Relaxed structures: LiAuSn

The outermost plane of Sn on both faces of a (10-10) film of LiAuSn was replaced by Mg, Zn or Sb. The film has 12 atoms in its cell. They relaxed, at the in-plane lattice that an earlier step gave it.

A (10-10) film of LiAuSn, about 8 Å thick, relaxed in PBE (GPAW):
12
Lattice="4.743 0 0 0 6.1447 0 0 0 19.8421" pbc="T T F"
Au 0 1.536 6.5
Sn 0 4.609 6.455
Li 2.371 3.099 7.807
Li 2.371 6.118 7.807
Sn 0 1.536 9.206
Au 0 4.609 9.227
Au 2.371 1.536 10.615
Sn 2.371 4.609 10.636
Li 0 0.026 12.035
Li 0 3.046 12.035
Au 2.371 4.609 13.342
Sn 2.371 1.536 13.387

A (10-10) film of LiAuSn, about 8 Å thick, with Mg for the outermost Sn, relaxed in PBE (GPAW):
12
Lattice="4.743 0 0 0 6.1447 0 0 0 19.9305" pbc="T T F"
Mg 0 4.609 6.451
Au 0 1.536 6.631
Li 2.371 0.05 7.934
Li 2.371 3.023 7.934
Au 0 4.609 9.132
Sn 0 1.536 9.357
Sn 2.371 4.609 10.573
Au 2.371 1.536 10.799
Li 0 3.122 11.996
Li 0 6.095 11.996
Au 2.371 4.609 13.299
Mg 2.371 1.536 13.479

A (10-10) film of LiAuSn, about 8 Å thick, with Zn for the outermost Sn, relaxed in PBE (GPAW):
12
Lattice="4.743 0 0 0 6.1447 0 0 0 19.9305" pbc="T T F"
Zn 0 4.609 6.545
Au 0 1.536 6.696
Li 2.371 0.039 7.792
Li 2.371 3.033 7.792
Au 0 4.609 9.135
Sn 0 1.536 9.394
Sn 2.371 4.609 10.536
Au 2.371 1.536 10.796
Li 0 3.111 12.139
Li 0 6.106 12.139
Au 2.371 4.609 13.235
Zn 2.371 1.536 13.386

A (10-10) film of LiAuSn, about 8 Å thick, with Sb for the outermost Sn, relaxed in PBE (GPAW):
12
Lattice="4.743 0 0 0 6.1447 0 0 0 19.9305" pbc="T T F"
Au 0 1.536 6.57
Sb 0 4.609 6.635
Li 2.371 3.151 7.645
Li 2.371 6.066 7.645
Sn 0 1.536 9.227
Au 0 4.609 9.37
Au 2.371 1.536 10.561
Sn 2.371 4.609 10.703
Li 0 0.079 12.285
Li 0 2.994 12.285
Sb 2.371 1.536 13.295
Au 2.371 4.609 13.36
